Relaxed structures: Al3BP4

In Al3BP4, every P atom was replaced by As or Sb. Each began in the structure of Al3BP4, and the atoms and the lattice relaxed within its symmetry.

Al3BP4 (Pmm2), relaxed in LDA (GPAW):
{"group": "Pmm2", "cell": {"a": 3.633, "b": 7.383, "c": 5.266}, "sites": [["Al", "1d", 0.5, 0.5, 0.4993], ["Al", "2g", 0, 0.23, 0.0022], ["B", "1c", 0.5, 0, 0.509], ["P", "1a", 0, 0, 0.3079], ["P", "1b", 0, 0.5, 0.2262], ["P", "2h", 0.5, 0.2196, 0.7266]]}

Al3BP4 (Pmm2), relaxed in SCAN (VASP):
{"group": "Pmm2", "cell": {"a": 3.667, "b": 7.428, "c": 5.289}, "sites": [["Al", "1d", 0.5, 0.5, 0.498], ["Al", "2g", 0, 0.2314, 0.0017], ["B", "1c", 0.5, 0, 0.5104], ["P", "1a", 0, 0, 0.3044], ["P", "1b", 0, 0.5, 0.2277], ["P", "2h", 0.5, 0.2211, 0.728]]}

Al3BAs4 (Pmm2), relaxed in HSE06 (our DFT code):
{"group": "Pmm2", "cell": {"a": 3.826, "b": 7.739, "c": 5.511}, "sites": [["Al", "1d", 0.5, 0.5, 0.4969], ["Al", "2g", 0, 0.2319, 0.0016], ["As", "1a", 0, 0, 0.3033], ["As", "1b", 0, 0.5, 0.2279], ["As", "2h", 0.5, 0.2227, 0.7293], ["B", "1c", 0.5, 0, 0.51]]}

Al3BAs4 (Pmm2), relaxed in PBEsol (VASP):
{"group": "Pmm2", "cell": {"a": 3.822, "b": 7.741, "c": 5.512}, "sites": [["Al", "1d", 0.5, 0.5, 0.4973], ["Al", "2g", 0, 0.2311, 0.0019], ["As", "1a", 0, 0, 0.3049], ["As", "1b", 0, 0.5, 0.2269], ["As", "2h", 0.5, 0.2223, 0.7288], ["B", "1c", 0.5, 0, 0.5096]]}

Al3BAs4 (Pmm2), relaxed in r2SCAN (our DFT code):
{"group": "Pmm2", "cell": {"a": 3.834, "b": 7.743, "c": 5.508}, "sites": [["Al", "1d", 0.5, 0.5, 0.4964], ["Al", "2g", 0, 0.2326, 0.0014], ["As", "1a", 0, 0, 0.3015], ["As", "1b", 0, 0.5, 0.2286], ["As", "2h", 0.5, 0.2236, 0.73], ["B", "1c", 0.5, 0, 0.5106]]}

Al3BAs4 (Pmm2), relaxed in LDA (GPAW):
{"group": "Pmm2", "cell": {"a": 3.791, "b": 7.679, "c": 5.468}, "sites": [["Al", "1d", 0.5, 0.5, 0.4975], ["Al", "2g", 0, 0.2311, 0.0019], ["As", "1a", 0, 0, 0.3049], ["As", "1b", 0, 0.5, 0.2269], ["As", "2h", 0.5, 0.2222, 0.7287], ["B", "1c", 0.5, 0, 0.5094]]}

Al3BAs4 (Pmm2), relaxed in SCAN (VASP):
{"group": "Pmm2", "cell": {"a": 3.826, "b": 7.73, "c": 5.499}, "sites": [["Al", "1d", 0.5, 0.5, 0.4964], ["Al", "2g", 0, 0.2322, 0.0016], ["As", "1a", 0, 0, 0.3023], ["As", "1b", 0, 0.5, 0.2282], ["As", "2h", 0.5, 0.2232, 0.7298], ["B", "1c", 0.5, 0, 0.5104]]}

Al3BSb4 (Pmm2), relaxed in HSE06 (our DFT code):
{"group": "Pmm2", "cell": {"a": 4.164, "b": 8.415, "c": 5.982}, "sites": [["Al", "1d", 0.5, 0.5, 0.4974], ["Al", "2g", 0, 0.2321, 0.0015], ["B", "1c", 0.5, 0, 0.5082], ["Sb", "1a", 0, 0, 0.3021], ["Sb", "1b", 0, 0.5, 0.2284], ["Sb", "2h", 0.5, 0.2237, 0.7305]]}

Al3BSb4 (Pmm2), relaxed in PBEsol (VASP):
{"group": "Pmm2", "cell": {"a": 4.163, "b": 8.416, "c": 5.981}, "sites": [["Al", "1d", 0.5, 0.5, 0.4976], ["Al", "2g", 0, 0.2311, 0.0018], ["B", "1c", 0.5, 0, 0.5078], ["Sb", "1a", 0, 0, 0.304], ["Sb", "1b", 0, 0.5, 0.2271], ["Sb", "2h", 0.5, 0.2234, 0.73]]}

Al3BSb4 (Pmm2), relaxed in r2SCAN (our DFT code):
{"group": "Pmm2", "cell": {"a": 4.181, "b": 8.437, "c": 5.99}, "sites": [["Al", "1d", 0.5, 0.5, 0.497], ["Al", "2g", 0, 0.2326, 0.0013], ["B", "1c", 0.5, 0, 0.5087], ["Sb", "1a", 0, 0, 0.3006], ["Sb", "1b", 0, 0.5, 0.2288], ["Sb", "2h", 0.5, 0.2245, 0.7311]]}

Al3BSb4 (Pmm2), relaxed in LDA (GPAW):
{"group": "Pmm2", "cell": {"a": 4.114, "b": 8.32, "c": 5.914}, "sites": [["Al", "1d", 0.5, 0.5, 0.4977], ["Al", "2g", 0, 0.2312, 0.0018], ["B", "1c", 0.5, 0, 0.508], ["Sb", "1a", 0, 0, 0.3041], ["Sb", "1b", 0, 0.5, 0.227], ["Sb", "2h", 0.5, 0.2232, 0.7298]]}

Al3BSb4 (Pmm2), relaxed in SCAN (VASP):
{"group": "Pmm2", "cell": {"a": 4.177, "b": 8.43, "c": 5.984}, "sites": [["Al", "1d", 0.5, 0.5, 0.4969], ["Al", "2g", 0, 0.2323, 0.0014], ["B", "1c", 0.5, 0, 0.5085], ["Sb", "1a", 0, 0, 0.3012], ["Sb", "1b", 0, 0.5, 0.2285], ["Sb", "2h", 0.5, 0.2244, 0.731]]}

Al3BAs4 (Pmm2), held on the lattice of Al3BP4, relaxed in HSE06 (our DFT code):
{"group": "Pmm2", "cell": {"a": 3.665, "b": 7.434, "c": 5.301}, "sites": [["Al", "1d", 0.5, 0.5, 0.5019], ["Al", "2g", 0, 0.2309, 0.0025], ["As", "1a", 0, 0, 0.3054], ["As", "1b", 0, 0.5, 0.2268], ["As", "2h", 0.5, 0.2224, 0.728], ["B", "1c", 0.5, 0, 0.505]]}

Al3BAs4 (Pmm2), held on the lattice of Al3BP4, relaxed in PBEsol (VASP):
{"group": "Pmm2", "cell": {"a": 3.656, "b": 7.428, "c": 5.3}, "sites": [["Al", "1d", 0.5, 0.5, 0.5024], ["Al", "2g", 0, 0.23, 0.0029], ["As", "1a", 0, 0, 0.3069], ["As", "1b", 0, 0.5, 0.2255], ["As", "2h", 0.5, 0.2221, 0.7275], ["B", "1c", 0.5, 0, 0.5045]]}

Al3BAs4 (Pmm2), held on the lattice of Al3BP4, relaxed in r2SCAN (our DFT code):
{"group": "Pmm2", "cell": {"a": 3.676, "b": 7.446, "c": 5.305}, "sites": [["Al", "1d", 0.5, 0.5, 0.5012], ["Al", "2g", 0, 0.2317, 0.0022], ["As", "1a", 0, 0, 0.3036], ["As", "1b", 0, 0.5, 0.2276], ["As", "2h", 0.5, 0.2233, 0.7287], ["B", "1c", 0.5, 0, 0.5057]]}

Al3BAs4 (Pmm2), held on the lattice of Al3BP4, relaxed in LDA (GPAW):
{"group": "Pmm2", "cell": {"a": 3.633, "b": 7.383, "c": 5.266}, "sites": [["Al", "1d", 0.5, 0.5, 0.5025], ["Al", "2g", 0, 0.2301, 0.0028], ["As", "1a", 0, 0, 0.3068], ["As", "1b", 0, 0.5, 0.2256], ["As", "2h", 0.5, 0.2221, 0.7275], ["B", "1c", 0.5, 0, 0.5045]]}

Al3BAs4 (Pmm2), held on the lattice of Al3BP4, relaxed in SCAN (VASP):
{"group": "Pmm2", "cell": {"a": 3.667, "b": 7.428, "c": 5.289}, "sites": [["Al", "1d", 0.5, 0.5, 0.5016], ["Al", "2g", 0, 0.2314, 0.0023], ["As", "1a", 0, 0, 0.3041], ["As", "1b", 0, 0.5, 0.2275], ["As", "2h", 0.5, 0.2229, 0.7285], ["B", "1c", 0.5, 0, 0.5051]]}
